Computed properties of InGaBAlSb4 (Pm)

InGaBAlSb4 was modelled from InGa2AlP4 (Pm; itself made from InGaP2 by substitution) by replacing 50% of the Ga by B in an ordered pattern, then replacing P by Sb.

r2SCAN: meta-GGA DFT (our DFT code), gave the structure
PBEsol: plane-wave DFT (our DFT code), relaxed for itself
PET-OMAD-S: machine-learned potential, relaxed for itself

Computing times, on virtual CPUs of a shared AMD EPYC server
Method | k-points | One run
r2SCAN (our DFT code) | 6×10×6 | 3.5 min on 1 CPU
PBEsol (our DFT code) | 6×10×6 | 2.1 min on 1 CPU
LAK (VASP) | 6×10×6 | not given
mTASK (VASP) | 6×10×6 | not given
HSE12s (our DFT code) | 6×10×6 | 96 s on 12 CPUs
HSE06 (our DFT code) | 6×10×6 | 87 s on 12 CPUs
PET-OMAD-S | n/a | under 1 s on 1 CPU
One run is the wall time to compute the 8-atom cell from scratch, at fixed geometry with those k-points, plus any analysis of its bands, orbitals and charges, which differs between methods.

The hardness isn't simulated, but is estimated as 0.151 times the shear modulus, by Teter's empirical rule. In tests on known covalent crystals, that was typically within 20% of the measured hardness, and at times 50% off. It leaves out the hardening of real samples by alloying, dopants and other defects. The density of states is a broadened average over interpolated bands, and can be 20% or more from the value at the Fermi level itself.

The crystal is monoclinic (Pm). Its primitive cell in fractional coordinates:
a, b, c = 7.404, 4.248, 7.482 Å; α, β, γ = 90°, 109.86°, 90°
Al 0.5015 0 0.4988
Sb 0.8796 0 0.6676
Sb 0.3473 0 0.1142
Sb 0.3865 0.5 0.629
Sb 0.8883 0.5 0.098
B 0.0031 0 0.9983
Ga 0.4986 0.5 0.9981
In 0.9951 0.5 0.496

Property | r2SCAN | PBEsol | PET-OMAD-S
Formation energy (eV/atom) | 0.051 | 0.160 | 0.144
Volume per atom (Å³) | 27.67 | 27.21 | 27.09
Bulk modulus (GPa) | n/a | 55 | 54
Vickers hardness estimate (GPa) | n/a | 4.5 | 3.9
Density of states at E_F (states/eV per atom) | 0.03 | 0.06 | n/a
Shear modulus (GPa) | n/a | 30 | 26

It has no band gap in r2SCAN. Local-orbital BLYP in the program SIESTA disagrees on the volume per atom, giving 30.64 Å³.

At 0 K, r2SCAN finds no imaginary vibration at the zone centre. In r2SCAN it is unstable against its elements.